Relaxed structures from a DFT study of Ni on Sr's site in SrTiO3 (Pm-3m)

They can include metastable forms and reference structures, such as a clean host or a free molecule. Learned potentials proposed many of the starting structures, and made any amorphous part.

A periodic cell (NiO36Sr11Ti12), relaxed in r2SCAN:
60
Lattice="3.9067 7.8133 3.9067 3.9067 3.9067 -7.8133 -3.9067 7.8133 -3.9067" pbc="T T T"
Ti 1.896 9.807 -9.812
Ti 1.889 13.634 -9.798
O 1.992 11.722 -9.68
O 0.075 9.639 -9.614
O 2.111 5.777 -7.816
O 2.114 9.736 -7.803
Sr -0.005 11.707 -7.838
Sr 3.88 11.721 -7.83
O 1.986 13.704 -7.797
O 2.193 3.913 -5.958
O 0.041 9.796 -5.957
O -1.83 7.821 -5.929
O 1.942 7.8 -5.872
Ti 1.919 9.755 -5.921
O 1.987 11.726 -5.894
Ti 1.928 13.674 -5.891
O 3.974 13.67 -5.858
O 1.971 15.652 -5.885
Ti 1.95 5.882 -5.83
O 3.967 6.016 -5.787
Ti -2.004 9.737 -5.825
O 0.034 13.684 -5.824
O 3.961 9.774 -5.729
O 1.945 2.032 -3.932
O -1.908 5.816 -3.909
O 2.006 5.783 -3.921
Sr -0.057 7.814 -3.913
Sr 3.892 7.817 -3.897
O -1.833 9.805 -3.899
O 1.889 9.78 -3.917
O 6.1 9.864 -3.902
Sr -0.025 11.716 -3.929
Sr 3.608 11.721 -3.91
Ni 6.332 11.728 -3.911
O 2.022 13.685 -3.923
Sr 3.897 15.598 -3.911
O 0.056 13.622 -2.099
O 0.071 2.03 -2.024
Ti 1.921 5.842 -1.962
O 0.044 5.893 -2.012
O 2.03 7.816 -2.013
Ti 1.905 9.748 -1.98
O 3.974 9.837 -2.042
O 3.981 13.595 -1.971
O -1.871 3.882 -1.94
O 2.006 3.932 -1.891
O 0.033 9.738 -1.893
Ti 5.863 9.739 -1.91
O 1.969 11.705 -1.933
O -1.871 11.752 -1.926
Ti 1.88 13.71 -1.934
Sr -0.002 3.865 -0.031
O 1.901 5.944 0.019
Sr 3.902 7.796 0.028
O 2.023 9.692 0.003
Sr 3.877 11.725 -0.013
Sr -0.004 11.753 -0.032
Ti 1.946 5.818 1.921
Ti 1.965 9.81 1.899
O 2.113 7.817 2.055

A periodic cell (NiO36Sr11Ti12, atomic moments summing to 1.9 μB), relaxed in r2SCAN:
60
Lattice="3.9067 7.8133 3.9067 3.9067 3.9067 -7.8133 -3.9067 7.8133 -3.9067" pbc="T T T"
Ti 1.896 13.634 -9.804
O 0.057 9.658 -9.628
O 1.969 11.724 -9.615
O 2.061 5.918 -7.81
O 2.088 9.657 -7.801
Sr -0.02 11.711 -7.842
O 1.957 13.788 -7.795
O -1.826 7.825 -5.998
O 2.044 11.725 -5.956
O 0.041 9.826 -5.949
Ti 1.925 9.768 -5.917
Ti 1.929 13.665 -5.888
O 3.955 13.731 -5.881
O 0.057 5.799 -5.849
Ti 1.936 5.904 -5.838
O 3.955 5.992 -5.825
O 1.92 7.808 -5.752
Ti -2.003 9.736 -5.835
O 0.029 13.64 -5.806
O 1.935 15.642 -5.758
O 3.95 9.716 -5.741
O 5.898 11.725 -5.658
O 1.931 2.107 -3.925
O 2.019 5.71 -3.918
O -1.94 5.915 -3.91
Sr -0.045 7.816 -3.918
Sr 3.906 7.811 -3.899
O -1.831 9.72 -3.899
O 6.07 9.725 -3.901
O 1.895 9.87 -3.908
Sr -0.017 11.71 -3.935
Sr 3.733 11.714 -3.91
Ni 6.699 11.724 -3.924
O 2.035 13.591 -3.913
Sr 3.917 15.602 -3.914
O 2.038 7.811 -2.085
O 6.024 11.724 -2.142
O 0.041 13.671 -2.085
O 0.052 1.96 -1.979
Ti 1.919 5.843 -1.965
Ti -2.006 5.903 -2.01
O 0.035 5.916 -2.018
Ti 1.916 9.751 -1.99
O 3.958 9.829 -2.034
O -1.86 11.736 -2.032
O 0.033 9.724 -1.883
Ti 5.854 9.723 -1.917
O 1.96 11.713 -1.861
Ti 1.889 13.705 -1.949
O 1.954 3.924 -1.82
Sr -0.001 3.883 -0.035
O 1.9 6.012 0.019
Sr -0.009 7.814 -0.018
Sr 3.891 7.793 0.016
O 2.029 9.625 0.008
Sr -0.004 11.733 -0.037
Sr 3.888 11.732 -0.023
Ti 1.935 5.804 1.921
Ti 1.948 9.822 1.9
O 2.046 11.711 1.86

A periodic cell (NiO36Sr11Ti12, charge -2), relaxed in r2SCAN:
60
Lattice="3.9067 7.8133 3.9067 3.9067 3.9067 -7.8133 -3.9067 7.8133 -3.9067" pbc="T T T"
Ti 1.909 9.794 -9.804
O 0.039 9.784 -9.679
O 1.918 7.821 -9.615
O 2.165 5.758 -7.791
O 1.988 9.889 -7.789
Sr 0.087 11.711 -7.778
Sr 3.893 11.705 -7.822
O 2.084 13.561 -7.787
O 2.038 7.813 -5.996
O 2.037 15.631 -5.982
Ti 1.976 5.727 -5.893
Ti -1.995 9.732 -5.909
Ti 1.932 9.703 -5.887
Ti 1.95 13.722 -5.904
O 0.027 9.7 -5.824
O 3.944 9.869 -5.822
O 1.866 11.727 -5.75
O 3.942 5.842 -5.671
O -1.899 7.79 -5.748
O 5.819 7.807 -5.713
O 3.955 13.576 -5.745
O 1.961 3.911 -5.252
Ni 6.268 11.714 -4.199
O 1.888 6.131 -3.863
Sr -0.051 7.812 -3.926
Sr 3.898 7.828 -3.925
O 1.987 9.626 -3.892
O -1.955 9.939 -3.898
O 5.981 9.865 -3.896
Sr -0.037 11.707 -3.938
Sr 3.563 11.717 -3.912
O 1.941 13.79 -3.902
Sr 3.896 15.608 -3.926
O 2.005 17.338 -3.873
O 0.034 2.076 -2.07
O 2.068 3.906 -2.118
Ti 1.931 5.847 -2.005
O 3.927 5.95 -2.003
O -1.806 7.813 -1.989
Ti -2.012 9.74 -2.019
O 0.014 9.819 -2.002
O 3.957 9.793 -1.951
Ti 5.899 9.906 -1.995
O 1.962 11.722 -2.045
O 0.023 13.567 -2.011
O 3.965 13.632 -2.042
O 0.021 5.79 -1.908
Ti 1.903 9.765 -1.934
Ti 1.882 13.722 -1.935
O 1.941 7.836 -1.731
Sr 3.96 7.826 -0.063
Sr -0.012 3.879 -0.028
O 1.97 5.646 -0.008
O 1.9 9.964 -0.001
Sr 3.84 11.731 0.012
Sr -0.028 11.764 -0.03
O 2.032 13.53 0.01
O 2.089 7.816 1.653
Ti 1.96 5.865 1.902
Ti 1.97 9.751 1.94

A periodic cell (NiO36Sr11Ti12, charge -1, atomic moments summing to 1 μB), relaxed in r2SCAN:
60
Lattice="3.9067 7.8133 3.9067 3.9067 3.9067 -7.8133 -3.9067 7.8133 -3.9067" pbc="T T T"
Ti 1.899 9.798 -9.818
Ti 1.889 13.64 -9.804
O 0.048 9.771 -9.703
O 2.135 5.886 -7.805
O -1.898 9.718 -7.816
O 1.982 9.797 -7.802
Sr -0.005 11.699 -7.834
Sr 3.898 11.714 -7.808
O 2.073 13.65 -7.796
O 0.059 5.907 -5.953
Ti 1.951 5.861 -5.873
O 2.079 7.824 -5.887
Ti 1.911 9.745 -5.904
Ti 1.92 13.685 -5.895
O 2.084 15.62 -5.876
O 1.988 3.906 -5.769
O 5.783 7.829 -5.821
Ti -2.016 9.733 -5.849
O 0.027 9.666 -5.842
O 3.942 9.903 -5.843
O 1.856 11.725 -5.829
O 3.954 13.555 -5.763
O 5.797 15.615 -5.831
O 3.949 5.846 -5.689
O -1.83 5.801 -3.906
O 1.884 5.931 -3.905
Sr -0.051 7.813 -3.924
Sr 3.884 7.829 -3.922
O 1.978 9.732 -3.897
O 5.933 9.754 -3.892
O -1.934 9.859 -3.907
Sr -0.043 11.714 -3.93
Sr 3.612 11.726 -3.923
Ni 6.354 11.724 -3.862
O 1.918 13.689 -3.908
Sr 3.882 15.614 -3.921
O 0.047 2.122 -2.069
O 2.112 3.919 -2.003
Ti 1.916 5.84 -1.979
O 3.927 5.995 -2.017
Ti 1.899 9.757 -1.958
O 0.017 9.883 -1.985
O 0.036 13.51 -1.984
O 1.957 15.622 -1.969
O 0.028 5.744 -1.898
O -1.781 7.816 -1.928
O 1.871 7.821 -1.904
O 3.949 9.694 -1.937
Ti 5.861 9.754 -1.938
O 2.063 11.712 -1.947
Ti 1.879 13.71 -1.935
Sr -0.011 3.889 -0.022
O 2.001 5.828 0.006
Sr 3.893 7.812 0.009
O 1.923 9.779 0.012
Sr -0.017 11.744 -0.027
Sr 3.89 11.724 -0.031
Ti 1.95 5.85 1.945
O 2.152 7.814 1.924
Ti 1.957 9.779 1.94

A periodic cell (NiO36Sr11Ti12, charge +1, atomic moments summing to 0.9 μB), relaxed in r2SCAN:
60
Lattice="3.9067 7.8133 3.9067 3.9067 3.9067 -7.8133 -3.9067 7.8133 -3.9067" pbc="T T T"
O 1.469 11.734 -9.944
Ti 1.93 9.754 -9.761
Ti 2.024 13.748 -9.688
O -1.797 9.843 -7.851
O 2.453 5.703 -7.802
Sr -0.01 7.857 -7.812
Sr 3.928 7.881 -7.767
O 1.809 9.855 -7.83
O 2.139 13.631 -7.819
Sr 0.013 11.752 -7.747
Ni 3.916 4.667 -7.059
O 2.439 3.919 -6.048
O -0.019 13.568 -5.961
O 3.914 17.259 -5.951
O -1.783 7.782 -5.948
O 1.779 7.798 -5.941
O 3.881 9.662 -5.947
Ti -1.99 9.762 -5.869
O 5.719 11.706 -5.91
O 1.822 15.613 -5.856
Ti 1.894 5.93 -5.783
Ti 1.975 9.805 -5.833
O 2.044 11.718 -5.844
Ti 2.022 13.691 -5.79
O -0.071 9.88 -5.651
O 3.956 13.771 -5.66
O 3.906 6.063 -5.638
Sr -0.012 3.901 -3.861
O -1.798 5.762 -3.94
O 1.79 5.791 -3.921
Sr -0.051 7.814 -3.911
Sr 3.923 7.841 -3.852
O -2.439 9.591 -3.904
O 2.066 9.73 -3.921
O 5.74 9.672 -3.932
Sr 3.952 11.692 -3.923
Sr 0.045 11.778 -3.902
O 1.854 13.655 -3.923
O -0.06 9.582 -2.142
O 3.969 13.469 -2.137
O 2.096 7.818 -1.969
Ti 5.977 9.764 -1.976
O -1.816 11.699 -2.04
O 1.809 11.686 -1.997
O -1.793 3.887 -1.871
O 1.793 3.889 -1.882
Ti 1.973 5.889 -1.899
O -0.067 6.092 -1.861
Ti 2.018 9.802 -1.95
O 3.945 9.955 -1.87
O 0.009 13.736 -1.921
Ti 1.913 13.719 -1.902
O 2.017 5.88 -0.013
Sr 0.051 7.814 0.045
Sr 3.939 7.787 -0.018
O 1.796 9.782 -0.019
Sr 0.051 11.72 -0.011
O 3.908 9.668 1.614
Ti 2.014 5.917 2.014
Ti 2.061 9.729 1.95

A periodic cell (NiO36Sr11Ti12, charge +1, atomic moments summing to 1 μB), relaxed in r2SCAN:
60
Lattice="3.9067 7.8133 3.9067 3.9067 3.9067 -7.8133 -3.9067 7.8133 -3.9067" pbc="T T T"
Ti 1.869 9.81 -9.817
Ti 1.859 13.612 -9.785
O 0.045 9.654 -9.665
O 1.984 11.709 -9.688
O 1.967 15.643 -9.733
O 2.209 5.744 -7.812
O 2.027 9.73 -7.8
Sr -0.019 11.706 -7.82
Sr 3.85 11.71 -7.841
O 2.044 13.691 -7.79
O 1.958 7.789 -5.886
O 0.016 9.757 -5.884
Ti 1.889 9.767 -5.917
O 1.942 11.711 -5.886
Ti 1.903 13.647 -5.892
O 1.963 15.634 -5.878
Ti 1.923 5.921 -5.818
Ti -2.04 9.73 -5.813
O 3.947 9.803 -5.782
O 3.961 13.623 -5.78
O 3.94 5.95 -5.703
O 6.025 11.711 -5.657
O 1.983 2.053 -3.933
O 1.913 5.739 -3.933
O -1.884 5.817 -3.911
Sr -0.091 7.831 -3.905
Sr 3.865 7.808 -3.888
O -1.936 9.797 -3.891
O 1.94 9.765 -3.918
O 6.069 9.865 -3.9
Sr -0.033 11.691 -3.926
Sr 3.616 11.721 -3.902
Ni 6.426 11.708 -3.908
O 1.949 13.658 -3.924
Sr 3.865 15.61 -3.905
O 6.04 11.711 -2.15
Ti 1.894 5.833 -1.967
O 0.018 5.854 -1.952
O 3.918 5.875 -1.985
O 1.984 7.797 -2.026
Ti 1.877 9.736 -1.994
O 0.005 9.754 -1.96
O 3.956 9.799 -1.986
O 0.024 13.589 -2.05
O 3.966 13.61 -2.031
O 2.025 15.626 -2.032
O -1.924 3.871 -1.934
O 2.001 3.923 -1.875
Ti 5.84 9.688 -1.884
O 1.97 11.689 -1.918
Ti 1.853 13.7 -1.944
Sr -0.026 3.87 -0.041
O 1.937 5.955 0.024
Sr 3.885 7.778 0.019
O 1.937 9.645 0.014
Sr -0.021 11.74 -0.044
Sr 3.855 11.717 -0.02
O 3.948 9.838 1.819
Ti 1.917 5.77 1.903
Ti 1.929 9.834 1.887

A periodic cell (NiO36Sr11Ti12, charge -2), relaxed in r2SCAN:
60
Lattice="3.9067 7.8133 3.9067 3.9067 3.9067 -7.8133 -3.9067 7.8133 -3.9067" pbc="T T T"
O 2.031 11.695 -9.661
O -0.025 9.716 -9.626
Sr 0.008 11.719 -7.883
O 2.051 9.743 -7.832
O 1.729 13.747 -7.82
O -0.002 9.777 -6.103
O 3.866 13.694 -6.105
O 3.857 5.741 -6.006
Ti 1.953 5.795 -5.966
O 1.942 7.774 -5.86
Ti -1.939 9.737 -5.864
Ti 1.924 9.757 -5.879
O 1.937 11.718 -5.93
Ti 1.975 13.678 -5.894
O 3.862 9.73 -5.756
O 5.735 11.688 -5.844
Ti 5.88 13.642 -5.797
O 1.92 15.61 -5.769
O -0.024 13.655 -5.711
O -0.036 5.833 -5.644
O 2.09 5.779 -3.916
Sr 0.047 7.735 -3.92
Sr 3.879 7.812 -3.94
O -1.589 9.613 -3.922
O 5.903 9.582 -3.933
O 1.748 9.793 -3.934
Sr 0.011 11.732 -3.922
Sr 3.871 11.668 -3.922
O 2.093 13.57 -3.911
O 5.375 13.689 -3.91
Sr 3.877 15.643 -3.946
O -0.008 5.818 -2.091
O 3.873 9.705 -2.131
O -0.023 13.6 -2.126
O 2.014 15.589 -2.103
Ti -2.01 5.919 -2.018
Ti 1.968 5.858 -1.983
O 1.907 7.797 -2.041
Ti -1.94 9.768 -1.99
Ti 5.844 9.783 -1.978
O 5.728 11.68 -1.985
Ti 1.964 13.703 -1.954
O 1.911 3.869 -1.859
Ti 1.935 9.768 -1.922
O 1.964 11.688 -1.927
O 0 9.803 -1.721
Ni 0.436 1.497 -0.03
Sr -0.012 4.191 -0.018
O 1.819 5.943 -0.017
Sr 0.011 7.827 0.002
Sr 3.91 7.801 0.016
O 2.116 9.696 -0.003
O 5.682 9.819 -0.029
Sr 3.885 11.723 0.007
Sr 0.013 11.755 0.003
O 1.838 13.63 0.001
O 1.885 3.868 1.798
Ti 1.998 5.905 1.991
O 1.975 11.673 1.956
O 3.872 9.646 2.052

A periodic cell (NiO78Sr25Ti26), relaxed in r2SCAN:
130
Lattice="11.72 3.9067 0 0 11.72 -3.9067 3.9067 0 11.72" pbc="T T T"
O 1.984 7.807 -1.95
Ti 1.851 9.787 -1.996
O 3.906 9.794 -2.002
O 11.703 9.77 -1.956
O 5.909 11.72 -1.957
O 9.703 11.738 -2.016
O 7.82 13.76 -2.039
Ti 5.795 9.772 -1.946
O 7.806 9.752 -1.917
Ti 9.713 9.768 -1.949
O 1.935 11.718 -1.878
Ti 9.727 13.645 -1.921
O 11.73 13.54 -1.784
O 1.977 2.002 0.005
Sr 3.828 3.902 -0.004
Sr 7.473 3.9 -0.001
Ni 10.184 3.909 0.003
O 9.935 5.767 0.004
O 1.946 5.874 0.012
O 5.786 5.86 -0.006
Sr 3.864 7.818 -0.015
Sr 7.742 7.831 0
Sr 11.693 7.785 -0.003
O 2.041 9.747 0.021
O 5.791 9.761 0.002
O 9.792 9.809 -0.011
Sr 3.87 11.712 -0.003
Sr 7.758 11.718 0.012
Sr 11.719 11.691 0.016
O 9.674 13.725 -0.019
Ti 1.854 1.908 1.912
O 9.949 3.91 1.863
O 7.814 5.763 1.878
O 5.916 7.81 1.949
O 9.67 7.797 1.885
Ti 1.922 9.749 1.909
O 7.807 9.817 1.892
Ti 9.727 9.792 1.946
O 9.801 11.724 1.935
O 11.7 13.708 1.869
O 3.894 1.887 1.978
Ti 5.773 1.937 1.975
O 2.036 3.919 1.97
O 5.766 3.906 1.953
Ti 1.921 5.827 1.961
O 3.893 5.94 1.979
Ti 5.812 5.876 1.966
Ti 9.732 5.902 1.987
O 1.879 7.818 1.998
O 3.892 9.722 2.049
O 11.704 9.693 1.97
Ti 5.826 9.778 1.985
O 1.963 11.717 1.954
O 5.817 11.716 1.952
O 7.808 13.646 1.977
Ti 9.742 13.685 1.967
O 11.731 6.021 2.083
O 5.877 1.943 3.904
O 1.981 1.97 3.928
Sr 3.873 3.89 3.904
Sr 7.741 3.903 3.925
Sr 11.693 3.902 3.867
O 9.692 5.803 3.885
O 5.878 5.864 3.898
Sr 3.884 7.793 3.896
Sr 7.764 7.847 3.94
Sr 11.702 7.83 3.93
O 5.939 9.757 3.899
O 9.729 9.755 3.886
O 13.659 9.773 3.929
Sr 3.875 11.716 3.933
Sr 7.765 11.719 3.92
Sr 11.685 11.7 3.902
O 9.817 13.657 3.899
O 13.561 13.721 3.934
O 3.914 9.635 5.701
O 5.843 3.904 5.837
O 11.698 5.849 5.814
Ti 13.648 5.835 5.81
O 9.747 7.802 5.825
O 11.709 9.747 5.847
O 5.854 11.722 5.8
O 9.803 11.718 5.841
Ti 13.631 13.632 5.818
O 3.89 1.959 5.901
Ti 5.83 1.964 5.896
O 9.745 3.904 5.886
O 7.806 5.838 5.891
O 3.89 5.891 5.851
Ti 5.833 5.892 5.871
Ti 9.733 5.856 5.876
O 5.901 7.804 5.854
O 13.663 7.808 5.894
Ti 13.631 9.738 5.87
Ti 5.756 9.811 5.889
O 7.814 9.793 5.899
Ti 9.704 9.765 5.87
O 13.61 11.733 5.936
Ti 9.688 13.656 5.861
O 11.726 13.741 5.961
O 5.88 1.97 7.805
Sr 3.898 3.929 7.792
Sr 7.759 3.899 7.836
Sr 11.668 3.899 7.801
O 13.59 5.814 7.839
O 5.829 5.852 7.809
O 9.802 5.88 7.81
Sr 3.879 7.843 7.813
Sr 7.76 7.834 7.816
Sr 11.677 7.826 7.801
O 5.837 9.716 7.814
O 13.657 9.727 7.83
O 9.794 9.757 7.807
Sr 7.717 11.717 7.812
Sr 11.646 11.707 7.814
O 13.864 13.768 7.819
O 3.913 2.088 9.637
O 7.805 1.915 9.732
O 9.71 3.905 9.739
O 7.807 5.88 9.729
Ti 13.643 5.891 9.723
Ti 5.758 1.93 9.791
O 5.895 3.92 9.777
O 11.722 5.799 9.847
Ti 5.818 5.865 9.764
Ti 9.711 5.872 9.762
O 9.776 7.81 9.764
O 13.625 7.799 9.834
O 13.839 3.908 9.863
O 9.69 1.942 11.714

A periodic cell (NiO78Sr25Ti26, charge +2), relaxed in r2SCAN:
130
Lattice="11.72 3.9067 0 0 11.72 -3.9067 3.9067 0 11.72" pbc="T T T"
O 5.98 13.699 -3.889
O 1.423 11.774 -2.107
Ti 1.9 9.739 -1.957
O 7.795 9.659 -1.997
O 11.705 13.361 -1.985
Ti 9.843 13.637 -1.973
O 2.117 7.842 -1.912
O 5.722 7.846 -1.932
Ti 5.836 9.819 -1.93
Ti 9.755 9.763 -1.923
O 11.711 9.912 -1.868
O 3.853 10.04 -1.894
O 9.573 11.744 -1.937
O 6.044 11.762 -1.94
O 7.836 13.951 -1.848
Sr 7.845 3.869 -0.051
O 1.432 1.804 0.049
Sr 3.943 3.965 -0.016
O 10.264 5.705 0.045
O 2.031 5.877 0.022
O 5.722 5.876 0.021
Sr 3.893 7.85 0.019
Sr 7.748 7.907 0.001
Sr 11.713 7.9 0.014
O 5.885 9.794 0.008
O 9.704 9.802 0.019
O 1.872 9.875 -0.015
Sr 7.809 11.733 0.02
Sr 11.709 11.735 0.028
O 9.835 13.766 -0.018
Sr 3.952 11.708 0.086
Ni 11.713 4.736 0.827
O 3.865 1.743 1.763
O 10.275 3.958 1.8
O 7.834 5.64 1.77
O 7.8 13.606 1.838
O 2.089 3.882 1.917
O 1.831 7.821 1.923
O 9.623 7.783 1.909
O 11.714 9.649 1.915
O 3.893 9.674 1.903
Ti 2.089 2.026 2.038
Ti 5.945 1.988 1.955
O 5.657 3.91 1.975
Ti 1.924 5.924 1.974
Ti 5.792 5.868 1.978
Ti 9.62 5.933 2.043
O 5.995 7.801 1.956
Ti 1.935 9.805 1.996
Ti 5.849 9.77 2.007
Ti 9.745 9.831 1.974
O 7.812 9.865 2.013
O 5.775 11.726 1.995
O 9.851 11.733 1.952
Ti 9.743 13.716 1.967
O 11.694 13.752 2.045
O 3.9 5.998 2.076
O 11.71 6.003 2.091
O 2.095 1.892 3.892
O 5.718 1.959 3.914
O 9.617 5.808 3.89
O 5.992 5.855 3.912
O 5.793 9.738 3.909
O 9.817 9.76 3.903
O 13.593 9.764 3.906
Sr 3.902 11.677 3.931
Sr 7.794 11.727 3.916
Sr 11.71 11.761 3.943
O 13.719 13.636 3.905
O 9.6 13.675 3.928
Sr 7.762 3.911 4.008
Sr 11.713 3.913 3.993
Sr 3.924 3.961 3.979
Sr 3.891 7.85 3.954
Sr 7.752 7.881 3.986
Sr 11.704 7.907 4.001
O 11.71 5.821 5.713
O 3.906 5.82 5.793
O 9.805 7.812 5.843
O 13.62 7.807 5.83
O 7.802 9.715 5.806
O 5.935 11.714 5.796
O 11.685 13.615 5.767
O 2.007 0.013 5.923
Ti 5.844 1.969 5.875
O 5.903 3.906 5.874
O 9.695 3.921 5.913
Ti 5.86 5.9 5.891
Ti 9.768 5.888 5.939
Ti 13.658 5.891 5.929
O 5.809 7.802 5.867
O 3.884 9.756 5.878
Ti 5.798 9.821 5.935
Ti 9.722 9.789 5.883
O 11.705 9.807 5.928
Ti 13.659 9.806 5.877
O 9.679 11.729 5.868
O 13.697 11.707 5.872
Ti 9.759 13.686 5.884
Ti 13.694 13.72 5.914
O 3.891 2.013 6.024
O 7.822 5.911 6.001
O 6.026 1.989 7.84
Sr 3.908 3.95 7.82
Sr 7.802 3.919 7.849
Sr 11.702 3.895 7.842
O 5.766 5.852 7.846
O 9.932 5.9 7.841
O 13.462 5.917 7.833
Sr 3.9 7.804 7.796
Sr 7.806 7.824 7.838
Sr 11.708 7.86 7.848
O 5.948 9.708 7.813
O 13.73 9.736 7.836
O 9.684 9.778 7.824
Sr 7.778 11.687 7.769
Sr 11.711 11.709 7.798
O 13.526 13.624 7.81
O 3.885 1.927 9.443
Ti 5.803 1.931 9.738
O 13.553 3.906 9.693
O 7.813 5.772 9.679
O 9.821 3.927 9.769
Ti 13.74 5.84 9.76
Ti 5.872 5.857 9.794
Ti 9.788 5.888 9.824
O 5.755 3.901 9.862
O 13.758 7.805 9.873
O 7.74 2.026 10.015
O 11.75 5.958 10.024

A periodic cell (NiO78Sr25Ti26, charge -1, atomic moments summing to 1 μB), relaxed in r2SCAN:
130
Lattice="11.72 3.9067 0 0 11.72 -3.9067 3.9067 0 11.72" pbc="T T T"
O 3.938 9.731 -1.956
Ti 1.909 9.798 -1.993
Ti 5.846 9.777 -1.953
O 7.836 9.825 -1.972
Ti 9.761 9.774 -1.957
O 9.806 11.729 -1.956
O 7.848 13.696 -1.991
Ti 9.786 13.673 -1.954
O 0.022 5.816 -1.917
O 1.953 7.815 -1.941
O 2.041 11.727 -1.902
O 5.864 11.73 -1.94
O 11.76 13.62 -1.845
O 1.994 2.02 -0.001
Sr 3.877 3.903 -0.001
Sr 7.54 3.904 -0.004
Ni 10.257 3.928 0.005
O 2.024 5.861 -0.001
O 5.808 5.874 -0.006
O 9.917 5.921 -0.001
Sr 3.903 7.834 -0.019
Sr 7.813 7.822 -0.006
Sr 11.737 7.802 -0.006
O 2.018 9.781 0.01
O 5.882 9.761 -0.002
O 9.775 9.778 -0.003
Sr 3.913 11.72 0.002
Sr 7.817 11.731 -0.003
Sr 11.742 11.717 -0.006
O 9.754 13.672 -0.002
Ti 1.909 1.918 1.919
O 3.927 1.973 1.944
O 7.846 5.843 1.86
Ti 9.791 5.879 1.949
O 1.994 7.822 1.948
Ti 1.965 9.766 1.925
O 7.839 9.761 1.948
Ti 9.775 9.776 1.947
O 11.74 9.785 1.921
O 5.918 11.728 1.94
O 11.737 13.647 1.923
Ti 9.781 13.684 1.939
Ti 5.824 1.948 1.969
O 1.988 3.924 1.967
O 5.868 3.916 1.95
O 9.855 3.919 2
Ti 1.965 5.847 1.953
O 3.931 5.872 2.007
Ti 5.86 5.886 1.959
O 5.882 7.819 1.951
O 9.777 7.823 1.954
O 3.932 9.801 1.984
Ti 5.877 9.788 1.97
O 9.761 11.728 1.96
O 11.757 5.947 2.09
O 2.038 1.961 3.918
O 5.875 1.963 3.905
Sr 3.909 3.906 3.895
Sr 7.81 3.911 3.902
Sr 11.739 3.91 3.874
O 5.953 5.868 3.898
O 9.701 5.878 3.905
Sr 3.918 7.819 3.891
Sr 7.819 7.847 3.915
Sr 11.736 7.835 3.91
O 5.913 9.771 3.898
O 9.81 9.769 3.903
O 13.651 9.785 3.907
Sr 3.92 11.729 3.92
Sr 7.813 11.727 3.911
Sr 11.732 11.726 3.897
O 9.805 13.691 3.902
O 13.654 13.673 3.908
O 5.821 3.917 5.843
O 9.843 3.914 5.85
O 3.929 5.942 5.805
Ti 9.777 5.863 5.846
O 11.736 5.921 5.789
Ti 13.687 5.864 5.832
O 5.977 7.816 5.844
O 3.945 9.624 5.761
O 5.861 11.729 5.8
O 9.88 11.732 5.841
Ti 9.739 13.665 5.848
Ti 13.686 13.677 5.839
O 3.928 1.909 5.912
Ti 5.873 1.976 5.887
O 7.837 2.005 5.854
O 13.654 3.915 5.875
O 7.837 5.794 5.93
Ti 5.874 5.898 5.86
O 9.727 7.819 5.87
O 13.755 7.826 5.86
O 11.744 9.704 5.888
Ti 5.812 9.815 5.888
O 7.847 9.847 5.852
Ti 9.754 9.774 5.863
Ti 13.675 9.779 5.858
O 13.604 11.731 5.868
O 11.757 13.784 5.901
O 5.931 1.97 7.804
Sr 3.924 3.934 7.792
Sr 7.812 3.905 7.824
Sr 11.729 3.912 7.807
O 5.824 5.872 7.805
O 9.866 5.859 7.812
O 13.614 5.877 7.815
Sr 7.811 7.837 7.805
Sr 11.732 7.827 7.799
Sr 3.918 7.851 7.808
O 5.923 9.716 7.81
O 9.781 9.794 7.811
O 13.736 9.778 7.812
Sr 7.771 11.725 7.812
Sr 11.71 11.735 7.811
O 13.788 13.65 7.814
O 9.767 13.662 7.811
O 3.941 2.109 9.641
O 13.841 3.918 9.724
O 7.844 5.936 9.695
Ti 9.764 5.878 9.745
Ti 13.694 5.874 9.745
O 9.866 7.818 9.75
Ti 5.81 1.936 9.793
O 7.842 1.885 9.767
O 5.97 3.922 9.756
O 9.709 3.915 9.771
Ti 5.865 5.869 9.759
O 13.614 7.826 9.763
O 11.755 5.774 9.856
